Computed properties of CuHg2GaSeS3 (P1)

CuHg2GaSeS3 was derived from CuHg2GaSe4 (I-4) by replacing 75% of the Se by S in an ordered pattern.

How was it computed?
r2SCAN: meta-GGA DFT (our DFT code), gave the structure
HSE06: hybrid DFT (VASP), at the r2SCAN geometry
PBEsol: plane-wave DFT (our DFT code), relaxed for itself

Computing times, on virtual CPUs of a shared AMD EPYC server
Method | k-points | One run
r2SCAN (our DFT code) | 6×6×6 | 3.1 min on 2 CPUs
PBEsol (our DFT code) | 6×6×6 | 3.1 min on 1 CPU
HSE06 (VASP) | 3×3×3 | not given
One run is the wall time to compute the 8-atom cell from scratch, at fixed geometry with those k-points, plus any analysis of its bands, orbitals and charges, which differs between methods. Semilocal runs correct the energies, forces and stresses of HSE06 (VASP) for a coarse k-mesh, and a single run's time leaves them out.

Spin-orbit coupling is left out of the properties listed below, though the crystal holds Hg. The formation energy's elemental references include the S8 molecule. The HSE06 k-mesh is coarse, which can put its gap about 0.1 eV off.

Where are the atoms?
data_CuHg2GaSeS3
_symmetry_space_group_name_H-M 'P1'
_symmetry_Int_Tables_number 1
_cell_length_a 5.726
_cell_length_b 5.731
_cell_length_c 6.852
_cell_angle_alpha 65.72
_cell_angle_beta 65.31
_cell_angle_gamma 89.83
loop_
_atom_site_label
_atom_site_fract_x
_atom_site_fract_y
_atom_site_fract_z
Cu1 0.995 0.026 0.9835
Ga1 0.7419 0.2364 0.5089
S1 0.6644 0.122 0.2531
S2 0.8732 0.9128 0.7523
Se1 0.082 0.6289 0.2452
S3 0.3758 0.3303 0.7547
Hg1 0.5101 0.4957 0.9999
Hg2 0.2576 0.7479 0.5025

What does the calculation predict?
Band gap (eV): r2SCAN gives 0.13, HSE06 gives 0.87, PBEsol gives 0.03
Formation energy (eV/atom): r2SCAN gives −0.460, PBEsol gives −0.387
Volume per atom (Å³): r2SCAN gives 22.79, PBEsol gives 22.30
Bulk modulus (GPa): PBEsol gives 68
Harmonic-mean electron mass (m_e): HSE06 gives 0.096

The r2SCAN gap is so narrow that the bands may be crossed or inverted.

What is known of its stability?
At 0 K, r2SCAN finds no imaginary vibration at the zone centre.